Cubic MgCdCo4O8 from first principles

MgCdCo4O8 was built from CdCo2O4 (Fd-3m) by replacing 50% of the Cd by Mg in an ordered pattern.

Structure relaxed by PBE in the program Quantum ESPRESSO. Also run on that structure: the hybrid HSE06 (VASP) and PBEsol+U (VASP; U = 5 eV on Co d).

Computing times, on virtual CPUs of a shared server
Method | k-points | One run
PBE (Quantum ESPRESSO) | 5×5×5 | 3.7 min on 2 CPUs
PBEsol+U (VASP) | 5×5×5 | not given
TASK (GPAW) | 5×5×5 | not given
HSE06 (VASP) | 3×3×3 | not given
One run is the wall time to compute the 14-atom cell from scratch, at fixed geometry with those k-points, plus any analysis of its bands, orbitals and charges, which differs between methods.

The HSE06 k-mesh misses a band edge, which was reached by a step of 0.30 eV along the PBE bands. The properties listed below are for a state with no moment on Co.

The crystal is cubic (F-43m). Its primitive cell in fractional coordinates:
a, b, c = 5.877, 5.877, 5.877 Å; α, β, γ = 60°, 60°, 60°
O 0.3901 0.3901 0.3901
O 0.8538 0.8538 0.4387
O 0.8298 0.3901 0.3901
O 0.3901 0.8298 0.3901
O 0.8538 0.8538 0.8538
O 0.3901 0.3901 0.8298
O 0.4387 0.8538 0.8538
O 0.8538 0.4387 0.8538
Co 0.625 0.1251 0.625
Co 0.1251 0.625 0.625
Co 0.625 0.625 0.625
Co 0.625 0.625 0.1251
Mg 0.25 0.25 0.25
Cd 0 0 0

Mg has 4 O at 2.02 Å; Cd has 4 O at 2.11 Å; Co has 6 O at 1.92 to 1.96 Å.

Method | Band gap (eV) | Formation energy (eV/atom) | Volume per atom (Å³) | Harmonic-mean electron mass (m_e)
PBE | 0.68 | −1.284 | 10.25 | 0.805
HSE06 | 3.66 | n/a | n/a | n/a
PBEsol+U | 2.31 | n/a | n/a | 0.859

In PBE the gap is direct; the valence edge is mainly Co d; the conduction edge is mainly Co d. In GPAW, PBE gives a band gap of 0.60 eV.

At 0 K, the machine-learned potential PET-OMat-S finds no imaginary vibration at the zone centre. Its PBE energy of mixing from CdCo2O4 and MgCo2O4 in the Fd-3m structure is +14 meV/atom.